Trigonal Sr8InN4 from first principles

Sr8InN4 was built from Sr8AuN4 (R-3m) by replacing Au by In.

Structure relaxed by r2SCAN in the program VASP. Relaxed separately: PBEsol (VASP) and the machine-learned potential PET-OMAD-S.

Computing times, on virtual CPUs of a shared Intel Xeon server
Method | k-points | One run
r2SCAN (VASP) | 5×5×5 | not given
r2SCAN (GPAW) | 5×5×5 | 58 min on 8 CPUs
PBEsol (VASP) | 5×5×5 | not given
PET-OMAD-S | n/a | under 1 s on 1 CPU
One run is the wall time to compute the 13-atom cell from scratch, at fixed geometry with those k-points, plus any analysis of its bands, orbitals and charges, which differs between methods.

The density of states is a broadened average over interpolated bands, and can be 20% or more from the value at the Fermi level itself.

Trigonal, R-3m (No. 166, hexagonal axes), with a = 7.716 Å, c = 23.698 Å
N 3b (0, 0, 1/2), 9d (0, 1/2, 1/2)
Sr 6c (0, 0, 0.2249), 18h (0.1649, 0.3297, 0.1094)
In 3a (0, 0, 0)

Property | Method and value
Formation energy (eV/atom) | r2SCAN gives −0.624, PBEsol gives −0.548, PET-OMAD-S gives −0.559
Volume per atom (Å³) | r2SCAN gives 31.33, PBEsol gives 30.29, PET-OMAD-S gives 30.75
Bulk modulus (GPa) | PET-OMAD-S gives 21
Density of states within 0.4 eV of E_F (states/eV per atom) | r2SCAN gives 0.41, PBEsol gives 0.43

It has no band gap in r2SCAN.

At 0 K, PET-OMAD-S finds no imaginary vibration at the zone centre.